Relaxed structures: MgZn2Se2Te

In MgZn2Se2Te, one Se atom in 12 (site 4 of 4) was replaced by P, As or Bi. All runs used one cell of 36 atoms, in which the atoms and the lattice relaxed.

MgZn2Se2Te (P3m1), relaxed in r2SCAN:
{"group": "P3m1", "cell": {"a": 4.177, "c": 20.585}, "sites": [["Mg", "1a", 0, 0, 0.9865], ["Mg", "1b", "1/3", "2/3", 0.664], ["Se", "1a", 0, 0, 0.3832], ["Se", "1a", 0, 0, 0.8614], ["Se", "1b", "1/3", "2/3", 0.5388], ["Se", "1c", "2/3", "1/3", 0.7056], ["Te", "1b", "1/3", "2/3", 0.0448], ["Te", "1c", "2/3", "1/3", 0.2191], ["Zn", "1a", 0, 0, 0.5023], ["Zn", "1b", "1/3", "2/3", 0.1722], ["Zn", "1c", "2/3", "1/3", 0.3473], ["Zn", "1c", "2/3", "1/3", 0.8247]]}

MgZn2Se2Te (P3m1), relaxed in r2SCAN+D3(BJ)-ATM:
{"group": "P3m1", "cell": {"a": 4.158, "c": 20.501}, "sites": [["Mg", "1a", 0, 0, 0.9863], ["Mg", "1b", "1/3", "2/3", 0.6639], ["Se", "1a", 0, 0, 0.3832], ["Se", "1a", 0, 0, 0.8613], ["Se", "1b", "1/3", "2/3", 0.5387], ["Se", "1c", "2/3", "1/3", 0.7056], ["Te", "1b", "1/3", "2/3", 0.0449], ["Te", "1c", "2/3", "1/3", 0.2192], ["Zn", "1a", 0, 0, 0.5024], ["Zn", "1b", "1/3", "2/3", 0.1722], ["Zn", "1c", "2/3", "1/3", 0.3475], ["Zn", "1c", "2/3", "1/3", 0.8248]]}

MgZn2Se2Te (P3m1), relaxed in LC-ωPBE:
{"group": "P3m1", "cell": {"a": 4.126, "c": 20.4}, "sites": [["Mg", "1a", 0, 0, 0.0133], ["Mg", "1c", "2/3", "1/3", 0.3366], ["Se", "1a", 0, 0, 0.1386], ["Se", "1a", 0, 0, 0.6172], ["Se", "1b", "1/3", "2/3", 0.2939], ["Se", "1c", "2/3", "1/3", 0.462], ["Te", "1b", "1/3", "2/3", 0.7807], ["Te", "1c", "2/3", "1/3", 0.9543], ["Zn", "1a", 0, 0, 0.4983], ["Zn", "1b", "1/3", "2/3", 0.175], ["Zn", "1b", "1/3", "2/3", 0.6529], ["Zn", "1c", "2/3", "1/3", 0.8272]]}

P substituting for Se (site 4 of 4) in MgZn2Se2Te (P3m1), 1 in 12, relaxed in r2SCAN:
{"group": "P31m", "cell": {"a": 7.176, "c": 20.71}, "sites": [["Mg", "1a", 0, 0, 0.02], ["Mg", "2b", "1/3", "2/3", 0.0197], ["Mg", "3c", 0, 0.3321, 0.3348], ["P", "1a", 0, 0, 0.1382], ["Se", "1a", 0, 0, 0.616], ["Se", "2b", "1/3", "2/3", 0.1413], ["Se", "2b", "1/3", "2/3", 0.616], ["Se", "3c", 0, 0.3333, 0.4609], ["Se", "3c", 0, 0.6656, 0.2942], ["Te", "3c", 0, 0.3338, 0.9544], ["Te", "3c", 0, 0.6672, 0.7798], ["Zn", "1a", 0, 0, 0.4962], ["Zn", "2b", "1/3", "2/3", 0.4961], ["Zn", "3c", 0, 0.3341, 0.8289], ["Zn", "3c", 0, 0.6667, 0.651], ["Zn", "3c", 0, 0.6899, 0.174]]}

P substituting for Se (site 4 of 4) in MgZn2Se2Te (P3m1), 1 in 12, relaxed in PBEsol:
{"group": "P31m", "cell": {"a": 7.126, "c": 20.645}, "sites": [["Mg", "1a", 0, 0, 0.9794], ["Mg", "2b", "1/3", "2/3", 0.9798], ["Mg", "3c", 0, 0.3318, 0.6647], ["P", "1a", 0, 0, 0.8612], ["Se", "1a", 0, 0, 0.3839], ["Se", "2b", "1/3", "2/3", 0.3838], ["Se", "2b", "1/3", "2/3", 0.8579], ["Se", "3c", 0, 0.3333, 0.5383], ["Se", "3c", 0, 0.6652, 0.7066], ["Te", "3c", 0, 0.3337, 0.0468], ["Te", "3c", 0, 0.6673, 0.2207], ["Zn", "1a", 0, 0, 0.5033], ["Zn", "2b", "1/3", "2/3", 0.5033], ["Zn", "3c", 0, 0.3342, 0.1718], ["Zn", "3c", 0, 0.6667, 0.3489], ["Zn", "3c", 0, 0.6889, 0.8263]]}

P substituting for Se (site 4 of 4) in MgZn2Se2Te (P3m1), 1 in 12, relaxed in r2SCAN+D3(BJ)-ATM:
{"group": "P31m", "cell": {"a": 7.143, "c": 20.624}, "sites": [["Mg", "1a", 0, 0, 0.9799], ["Mg", "2b", "1/3", "2/3", 0.98], ["Mg", "3c", 0, 0.3321, 0.6652], ["P", "1a", 0, 0, 0.8618], ["Se", "1a", 0, 0, 0.3841], ["Se", "2b", "1/3", "2/3", 0.384], ["Se", "2b", "1/3", "2/3", 0.8585], ["Se", "3c", 0, 0.3333, 0.5391], ["Se", "3c", 0, 0.6655, 0.7059], ["Te", "3c", 0, 0.3339, 0.0457], ["Te", "3c", 0, 0.6672, 0.2204], ["Zn", "1a", 0, 0, 0.5039], ["Zn", "2b", "1/3", "2/3", 0.5039], ["Zn", "3c", 0, 0.3341, 0.1711], ["Zn", "3c", 0, 0.6667, 0.3491], ["Zn", "3c", 0, 0.6896, 0.826]]}

P substituting for Se (site 4 of 4) in MgZn2Se2Te (P3m1), 1 in 12, relaxed in HSE06:
{"group": "P31m", "cell": {"a": 7.204, "c": 20.804}, "sites": [["Mg", "1a", 0, 0, 0.0207], ["Mg", "2b", "1/3", "2/3", 0.02], ["Mg", "3c", 0, 0.3322, 0.3345], ["P", "1a", 0, 0, 0.138], ["Se", "1a", 0, 0, 0.6158], ["Se", "2b", "1/3", "2/3", 0.1409], ["Se", "2b", "1/3", "2/3", 0.6158], ["Se", "3c", 0, 0.3333, 0.4603], ["Se", "3c", 0, 0.6656, 0.2944], ["Te", "3c", 0, 0.3336, 0.9549], ["Te", "3c", 0, 0.6671, 0.78], ["Zn", "1a", 0, 0, 0.4957], ["Zn", "2b", "1/3", "2/3", 0.4957], ["Zn", "3c", 0, 0.334, 0.8292], ["Zn", "3c", 0, 0.6667, 0.6509], ["Zn", "3c", 0, 0.6892, 0.1741]]}

As substituting for Se (site 4 of 4) in MgZn2Se2Te (P3m1), 1 in 12, relaxed in r2SCAN:
{"group": "P31m", "cell": {"a": 7.194, "c": 20.736}, "sites": [["As", "1a", 0, 0, 0.863], ["Mg", "1a", 0, 0, 0.9846], ["Mg", "2b", "1/3", "2/3", 0.981], ["Mg", "3c", 0, 0.3318, 0.6643], ["Se", "1a", 0, 0, 0.3839], ["Se", "2b", "1/3", "2/3", 0.3839], ["Se", "2b", "1/3", "2/3", 0.859], ["Se", "3c", 0, 0.3332, 0.5386], ["Se", "3c", 0, 0.6649, 0.7047], ["Te", "3c", 0, 0.3366, 0.0465], ["Te", "3c", 0, 0.6677, 0.2205], ["Zn", "1a", 0, 0, 0.5033], ["Zn", "2b", "1/3", "2/3", 0.5034], ["Zn", "3c", 0, 0.3348, 0.172], ["Zn", "3c", 0, 0.6667, 0.349], ["Zn", "3c", 0, 0.6808, 0.8246]]}

As substituting for Se (site 4 of 4) in MgZn2Se2Te (P3m1), 1 in 12, relaxed in PBEsol:
{"group": "P31m", "cell": {"a": 7.144, "c": 20.676}, "sites": [["As", "1a", 0, 0, 0.8626], ["Mg", "1a", 0, 0, 0.9844], ["Mg", "2b", "1/3", "2/3", 0.9805], ["Mg", "3c", 0, 0.3315, 0.6637], ["Se", "1a", 0, 0, 0.3837], ["Se", "2b", "1/3", "2/3", 0.3837], ["Se", "2b", "1/3", "2/3", 0.8582], ["Se", "3c", 0, 0.3332, 0.5378], ["Se", "3c", 0, 0.6646, 0.7054], ["Te", "3c", 0, 0.3371, 0.0477], ["Te", "3c", 0, 0.6679, 0.2211], ["Zn", "1a", 0, 0, 0.5028], ["Zn", "2b", "1/3", "2/3", 0.5029], ["Zn", "3c", 0, 0.335, 0.1727], ["Zn", "3c", 0, 0.6668, 0.3489], ["Zn", "3c", 0, 0.6797, 0.8247]]}

As substituting for Se (site 4 of 4) in MgZn2Se2Te (P3m1), 1 in 12, relaxed in r2SCAN+D3(BJ)-ATM:
{"group": "P31m", "cell": {"a": 7.16, "c": 20.651}, "sites": [["As", "1a", 0, 0, 0.137], ["Mg", "1a", 0, 0, 0.0154], ["Mg", "2b", "1/3", "2/3", 0.0192], ["Mg", "3c", 0, 0.3317, 0.3357], ["Se", "1a", 0, 0, 0.6161], ["Se", "2b", "1/3", "2/3", 0.1413], ["Se", "2b", "1/3", "2/3", 0.6161], ["Se", "3c", 0, 0.3332, 0.4614], ["Se", "3c", 0, 0.6647, 0.2952], ["Te", "3c", 0, 0.3368, 0.9535], ["Te", "3c", 0, 0.6678, 0.7793], ["Zn", "1a", 0, 0, 0.4966], ["Zn", "2b", "1/3", "2/3", 0.4965], ["Zn", "3c", 0, 0.3349, 0.8281], ["Zn", "3c", 0, 0.6667, 0.6509], ["Zn", "3c", 0, 0.6805, 0.1754]]}

As substituting for Se (site 4 of 4) in MgZn2Se2Te (P3m1), 1 in 12, relaxed in HSE06:
{"group": "P31m", "cell": {"a": 7.223, "c": 20.826}, "sites": [["As", "1a", 0, 0, 0.8632], ["Mg", "1a", 0, 0, 0.9843], ["Mg", "2b", "1/3", "2/3", 0.9809], ["Mg", "3c", 0, 0.3318, 0.6645], ["Se", "1a", 0, 0, 0.384], ["Se", "2b", "1/3", "2/3", 0.384], ["Se", "2b", "1/3", "2/3", 0.8594], ["Se", "3c", 0, 0.3332, 0.5392], ["Se", "3c", 0, 0.6649, 0.7045], ["Te", "3c", 0, 0.3367, 0.0459], ["Te", "3c", 0, 0.6676, 0.2203], ["Zn", "1a", 0, 0, 0.5037], ["Zn", "2b", "1/3", "2/3", 0.5038], ["Zn", "3c", 0, 0.3347, 0.1717], ["Zn", "3c", 0, 0.6668, 0.349], ["Zn", "3c", 0, 0.68, 0.8245]]}

Bi substituting for Se (site 4 of 4) in MgZn2Se2Te (P3m1), 1 in 12, spin-polarized, relaxed in r2SCAN:
{"group": "P31m", "cell": {"a": 7.25, "c": 20.836}, "sites": [["Bi", "1a", 0, 0, 0.1312], ["Mg", "1a", 0, 0, 0.9977], ["Mg", "2b", "1/3", "2/3", 0.0163], ["Mg", "3c", 0, 0.3311, 0.3389], ["Se", "1a", 0, 0, 0.6165], ["Se", "2b", "1/3", "2/3", 0.1407], ["Se", "2b", "1/3", "2/3", 0.6167], ["Se", "3c", 0, 0.3329, 0.4632], ["Se", "3c", 0, 0.6631, 0.2987], ["Te", "3c", 0, 0.3464, 0.9509], ["Te", "3c", 0, 0.6696, 0.7786], ["Zn", "1a", 0, 0, 0.4985], ["Zn", "2b", "1/3", "2/3", 0.4984], ["Zn", "3c", 0, 0.3377, 0.8253], ["Zn", "3c", 0, 0.6557, 0.1805], ["Zn", "3c", 0, 0.6671, 0.6513]]}

Bi substituting for Se (site 4 of 4) in MgZn2Se2Te (P3m1), 1 in 12, spin-polarized, relaxed in PBEsol:
{"group": "P31m", "cell": {"a": 7.197, "c": 20.768}, "sites": [["Bi", "1a", 0, 0, 0.8686], ["Mg", "1a", 0, 0, 0.0022], ["Mg", "2b", "1/3", "2/3", 0.9825], ["Mg", "3c", 0, 0.669, 0.6606], ["Se", "1a", 0, 0, 0.3834], ["Se", "2b", "1/3", "2/3", 0.3831], ["Se", "2b", "1/3", "2/3", 0.8584], ["Se", "3c", 0, 0.3368, 0.7019], ["Se", "3c", 0, 0.6671, 0.536], ["Te", "3c", 0, 0.3302, 0.222], ["Te", "3c", 0, 0.6517, 0.0503], ["Zn", "1a", 0, 0, 0.5013], ["Zn", "2b", "1/3", "2/3", 0.5013], ["Zn", "3c", 0, 0.3328, 0.3488], ["Zn", "3c", 0, 0.3433, 0.8198], ["Zn", "3c", 0, 0.6622, 0.1753]]}

Bi substituting for Se (site 4 of 4) in MgZn2Se2Te (P3m1), 1 in 12, spin-polarized, relaxed in r2SCAN+D3(BJ)-ATM:
{"group": "P31m", "cell": {"a": 7.215, "c": 20.75}, "sites": [["Bi", "1a", 0, 0, 0.1311], ["Mg", "1a", 0, 0, 0.9976], ["Mg", "2b", "1/3", "2/3", 0.0166], ["Mg", "3c", 0, 0.331, 0.339], ["Se", "1a", 0, 0, 0.6164], ["Se", "2b", "1/3", "2/3", 0.1408], ["Se", "2b", "1/3", "2/3", 0.6167], ["Se", "3c", 0, 0.3329, 0.4632], ["Se", "3c", 0, 0.6632, 0.2987], ["Te", "3c", 0, 0.3469, 0.9508], ["Te", "3c", 0, 0.6696, 0.7784], ["Zn", "1a", 0, 0, 0.4984], ["Zn", "2b", "1/3", "2/3", 0.4983], ["Zn", "3c", 0, 0.3377, 0.8253], ["Zn", "3c", 0, 0.6558, 0.1805], ["Zn", "3c", 0, 0.6671, 0.6512]]}
